Relaxed structures: CoNiGe2Si2

In CoNiGe2Si2, every Ni atom was replaced by Pd, Ir or Pt. Each began in the structure of CoNiGe2Si2, and the atoms and the lattice relaxed within its symmetry.

CoPdGe2Si2 (R-3m), relaxed in PBEsol (VASP):
{"group": "R-3m", "cell": {"a": 3.899, "c": 20.56}, "sites": [["Co", "3a", 0, 0, 0], ["Ge", "6c", 0, 0, 0.113], ["Pd", "3b", 0, 0, 0.5], ["Si", "6c", 0, 0, 0.3682]]}

CoPtGe2Si2 (R-3m), relaxed in PBEsol (VASP):
{"group": "R-3m", "cell": {"a": 3.946, "c": 20.216}, "sites": [["Co", "3a", 0, 0, 0], ["Ge", "6c", 0, 0, 0.1146], ["Pt", "3b", 0, 0, 0.5], ["Si", "6c", 0, 0, 0.3672]]}

CoPtGe2Si2 (R-3m), held on the lattice of CoNiGe2Si2, relaxed in PBEsol (VASP):
{"group": "R-3m", "cell": {"a": 3.864, "c": 19.098}, "sites": [["Co", "3a", 0, 0, 0], ["Ge", "6c", 0, 0, 0.116], ["Pt", "3b", 0, 0, 0.5], ["Si", "6c", 0, 0, 0.3666]]}
